Monoclinic CTe3S from first principles

The starting structure is that of As2Te3 (C2/m), with As replaced by equal parts of C and S in one ordered arrangement.

Method
Structure relaxed by rev-vdW-DF2 in the program VASP.

Computing times, on virtual CPUs of a shared server
Method | k-points | One run
rev-vdW-DF2 (VASP) | 10×10×3 | not given
MS2 (GPAW) | 10×10×3 | 15 min on 8 CPUs
One run is the wall time to compute the 10-atom cell from scratch, at fixed geometry with those k-points, plus any analysis of its bands, orbitals and charges, which differs between methods.

A machine-learned potential finds that this structure, once disturbed, distorts and gains at least 74 meV per atom. The density of states is a broadened average over interpolated bands, and can be 20% or more from the value at the Fermi level itself. The formation energy's elemental references include diamond-cubic C and the S8 molecule.

Structure
The crystal is monoclinic (Cm). Its primitive cell in fractional coordinates:
a, b, c = 7.101, 7.101, 10.567 Å; α, β, γ = 102.78°, 102.78°, 27.69°
C 0.6398 0.6398 0.4196
C 0.223 0.223 0.1045
S 0.3678 0.3678 0.5158
S 0.7757 0.7757 0.8016
Te 0.9958 0.9958 0.7412
Te 0.0445 0.0445 0.3276
Te 0.1803 0.1803 0.6421
Te 0.7779 0.7779 0.348
Te 0.6262 0.6262 0.0325
Te 0.3691 0.3691 0.0671

Stability
In rev-vdW-DF2 it is unstable against its elements.

Properties
Property | rev-vdW-DF2
Formation energy (eV/atom) | 0.669
Volume per atom (Å³) | 24.11
Density of states at E_F (states/eV per atom) | 0.26

It has no band gap in rev-vdW-DF2, and the states at the Fermi level are mainly Te p.